Crystal record: MnFe6Pt3Ni4 (P4mm)

The starting structure is that of NiFe (P4/mmm), with 3/7 of the Ni replaced by Pt and 1/7 of the Fe replaced by Mn in one ordered arrangement.

The geometry is from r2SCAN (our DFT code, 500 eV cutoff) under symmetry constraints. Values from PBEsol (our DFT code) and the machine-learned potential PET-OMat-S follow a separate relaxation.

Computing times, on virtual CPUs of a shared AMD EPYC server
Method | k-points | One run
r2SCAN (our DFT code) | 12×12×1 | 81 s on 4 CPUs
r2SCAN (VASP) | 12×12×1 | not given
PBEsol (our DFT code) | 12×12×1 | 1.9 min on 2 CPUs
r2SCAN+SOC (VASP) | 12×12×1 | not given
r2SCAN (our DFT code, second run) | 12×12×1 | 82 s on 2 CPUs
OFR2 (VASP) | 12×12×1 | not given
HISS (our DFT code) | 11×11×1 | 84 s on 12 CPUs
HSE06 (our DFT code) | 11×11×1 | 80 s on 12 CPUs
PET-OMat-S | n/a | under 1 s on 1 CPU
One run is the wall time to compute the 14-atom cell from scratch, at fixed geometry with those k-points, plus any analysis of its bands, orbitals and charges, which differs between methods.

r2SCAN tends to overstate a metal's moments. The formation energy's elemental references include antiferromagnetic fcc Mn. The density of states is a broadened average over interpolated bands, and can be 20% or more from the value at the Fermi level itself. The spins were started parallel, and another order may lie lower.

The crystal is tetragonal, P4mm (No. 99), with a = 2.676 Å, c = 24.636 Å. Its sites are Mn 1a (0, 0, 0.1488); Fe 1a (0, 0, 0.0143), 1a (0, 0, 0.2829), 1a (0, 0, 0.4169), 1a (0, 0, 0.5711), 1a (0, 0, 0.7059), 1a (0, 0, 0.8602); Ni 1b (1/2, 1/2, 0.0810), 1b (1/2, 1/2, 0.2171), 1b (1/2, 1/2, 0.3490), 1b (1/2, 1/2, 0.6384); Pt 1b (1/2, 1/2, 0.4940), 1b (1/2, 1/2, 0.7828), 1b (1/2, 1/2, 0.9376).

At 0 K, PBEsol finds no imaginary vibration at the zone centre.

Property | r2SCAN | PBEsol | PET-OMat-S
Formation energy (eV/atom) | −0.192 | −0.065 | −0.107
Bulk modulus (GPa) | n/a | 210 | 175
Density of states within 0.4 eV of E_F (states/eV per atom) | 0.67 | 0.88 | n/a
Shear modulus (GPa) | n/a | 102 | 89

The hybrid HSE06 in our DFT code disagrees on the formation energy, giving −0.339 eV/atom.